Relaxed structures: TiOF

Biaxial strain was applied to TiOF in the (0001) plane. Positive strain is tensile. Indices refer to the conventional cell of the ordered crystal (R-3m). The atoms and the rest of the lattice relaxed, so that the only stress is the imposed one.

TiOF (R-3m), -1% biaxial strain in the (0001) plane, spin-polarized, relaxed in PBEsol (VASP):
{"group": "R-3m", "cell": {"a": 3.413, "c": 17.607}, "sites": [["F", "6c", 0, 0, 0.3717], ["O", "6c", 0, 0, 0.1222], ["Ti", "6c", 0, 0, 0.2377]]}

TiOF (R-3m), -0.5% biaxial strain in the (0001) plane, spin-polarized, relaxed in PBEsol (VASP):
{"group": "R-3m", "cell": {"a": 3.43, "c": 17.459}, "sites": [["F", "6c", 0, 0, 0.3715], ["O", "6c", 0, 0, 0.1218], ["Ti", "6c", 0, 0, 0.2379]]}

TiOF (R-3m), +0.5% biaxial strain in the (0001) plane, spin-polarized, relaxed in PBEsol (VASP):
{"group": "R-3m", "cell": {"a": 3.465, "c": 17.192}, "sites": [["F", "6c", 0, 0, 0.3712], ["O", "6c", 0, 0, 0.121], ["Ti", "6c", 0, 0, 0.2382]]}

TiOF (R-3m), +1% biaxial strain in the (0001) plane, spin-polarized, relaxed in PBEsol (VASP):
{"group": "R-3m", "cell": {"a": 3.482, "c": 17.073}, "sites": [["F", "6c", 0, 0, 0.3711], ["O", "6c", 0, 0, 0.1206], ["Ti", "6c", 0, 0, 0.2383]]}

TiOF (R-3m), +1% biaxial strain in the (0001) plane, other dimensions held, spin-polarized, relaxed in PBEsol (VASP):
{"group": "R-3m", "cell": {"a": 3.482, "c": 17.318}, "sites": [["F", "6c", 0, 0, 0.3717], ["O", "6c", 0, 0, 0.1214], ["Ti", "6c", 0, 0, 0.2378]]}
